Relaxed structures: Hf2ZrS3Se3

In Hf2ZrS3Se3, a fraction x of the Hf atoms was replaced by Ti. Every composition used one cell of 9 atoms with 2 of these sites, and the atoms and the lattice relaxed.

Hf2ZrS3Se3 (R3), relaxed in rev-vdW-DF2 (VASP):
{"group": "R3", "cell": {"a": 6.382, "c": 17.998}, "sites": [["Hf", "3a", 0, 0, 0.3293], ["Hf", "3a", 0, 0, 0.996], ["S", "9b", 0, 0.6626, 0.5844], ["Se", "9b", 0.0015, 0.3333, 0.0866], ["Zr", "3a", 0, 0, 0.6617]]}

Hf2ZrS3Se3 (R3), relaxed in r2SCAN+D3(BJ) (VASP):
{"group": "R3", "cell": {"a": 6.402, "c": 18.087}, "sites": [["Hf", "3a", 0, 0, 0.0038], ["Hf", "3a", 0, 0, 0.6705], ["S", "9b", 0.0047, 0.6714, 0.7473], ["Se", "9b", 0, 0.3352, 0.2486], ["Zr", "3a", 0, 0, 0.3382]]}

Hf2ZrS3Se3 (R3), relaxed in LDA (SIESTA):
{"group": "R3", "cell": {"a": 6.269, "c": 17.273}, "sites": [["Hf", "3a", 0, 0, 0.0041], ["Hf", "3a", 0, 0, 0.6706], ["S", "9b", 0.0001, 0.6617, 0.4185], ["Se", "9b", 0.0016, 0.3335, 0.5769], ["Zr", "3a", 0, 0, 0.339]]}

HfTiZrS3Se3 (R3), relaxed in LDA (SIESTA):
{"group": "R3", "cell": {"a": 6.151, "c": 17.145}, "sites": [["Hf", "3a", 0, 0, 0.9951], ["S", "9b", 0.0163, 0.672, 0.9148], ["Se", "9b", 0.009, 0.3409, 0.0902], ["Ti", "3a", 0, 0, 0.33], ["Zr", "3a", 0, 0, 0.6601]]}

Ti2ZrS3Se3 (R3), relaxed in rev-vdW-DF2 (VASP):
{"group": "R3", "cell": {"a": 6.133, "c": 17.705}, "sites": [["S", "9b", 0.0001, 0.6501, 0.5845], ["Se", "9b", 0.0101, 0.3334, 0.0872], ["Ti", "3a", 0, 0, 0.3292], ["Ti", "3a", 0, 0, 0.9961], ["Zr", "3a", 0, 0, 0.6597]]}

Ti2ZrS3Se3 (R3), relaxed in r2SCAN+D3(BJ) (VASP):
{"group": "R3", "cell": {"a": 6.173, "c": 17.732}, "sites": [["S", "9b", 0.0171, 0.6835, 0.7473], ["Se", "9b", 0.0002, 0.3434, 0.248], ["Ti", "3a", 0, 0, 0.0031], ["Ti", "3a", 0, 0, 0.6702], ["Zr", "3a", 0, 0, 0.3407]]}

Ti2ZrS3Se3 (R3), relaxed in LDA (SIESTA):
{"group": "R3", "cell": {"a": 6.022, "c": 17.064}, "sites": [["S", "9b", 0.0176, 0.6842, 0.9148], ["Se", "9b", 0.0001, 0.3424, 0.7571], ["Ti", "3a", 0, 0, 0.3291], ["Ti", "3a", 0, 0, 0.9958], ["Zr", "3a", 0, 0, 0.6593]]}
